Mg2PdBi (P4/mmm)

The starting structure is a calculated one from the Alexandria database (agm001148156).

The geometry is from r2SCAN (our DFT code, 500 eV cutoff) under symmetry constraints. Values from PBEsol (our DFT code), r2SCAN+SOC (our DFT code) and the machine-learned potential PET-OMat-S follow a separate relaxation.

Computing times, on virtual CPUs of a shared AMD EPYC server
Method | k-points | One run
r2SCAN (our DFT code) | 12×12×5 | 37 s on 1 CPU
r2SCAN (VASP) | 12×12×5 | not given
PBEsol (our DFT code) | 12×12×5 | 22 s on 1 CPU
r2SCAN-L (VASP) | 12×12×5 | not given
MS-PBEl (VASP) | 12×12×5 | not given
r2SCAN+SOC (our DFT code) | 12×12×5 | 53 s on 1 CPU
HSE06 (our DFT code) | 11×11×5 | 28 s on 6 CPUs
PET-OMat-S | n/a | under 1 s on 1 CPU
One run is the wall time to compute the 4-atom cell from scratch, at fixed geometry with those k-points, plus any analysis of its bands, orbitals and charges, which differs between methods.

The Fermi velocity is from interpolated bands, which at times puts it 10 to 20% too low. The density of states is a broadened average over interpolated bands, and can be 20% or more from the value at the Fermi level itself.

Property | Method and value
Formation energy (eV/atom) | r2SCAN gives −0.384, PBEsol gives −0.406, r2SCAN+SOC gives −0.367, PET-OMat-S gives −0.394
Volume per atom (Å³) | r2SCAN gives 20.97, PBEsol gives 20.67, r2SCAN+SOC gives 21.14, PET-OMat-S gives 22.01
Bulk modulus (GPa) | PBEsol gives 66, PET-OMat-S gives 49
Density of states at E_F (states/eV per atom) | r2SCAN gives 0.37, PBEsol gives 0.40, r2SCAN+SOC gives 0.40
Mean Fermi velocity (10⁵ m/s) | r2SCAN gives 8.7, PBEsol gives 8.2, r2SCAN+SOC gives 7.4

It has no band gap in r2SCAN. It has none in HSE06 either. With 15×15×7 k-points in place of 12×12×5, r2SCAN gives a mean Fermi velocity of 9.5 × 10⁵ m/s.

At 0 K, PBEsol finds no imaginary vibration at the zone centre.

data_Mg2PdBi
_symmetry_space_group_name_H-M 'P4/mmm'
_symmetry_Int_Tables_number 123
_cell_length_a 3.324
_cell_length_b 3.324
_cell_length_c 7.592
_cell_angle_alpha 90
_cell_angle_beta 90
_cell_angle_gamma 90
loop_
_atom_site_label
_atom_site_fract_x
_atom_site_fract_y
_atom_site_fract_z
Mg1 0 0 0.1932
Pd1 0.5 0.5 0
Bi1 0.5 0.5 0.5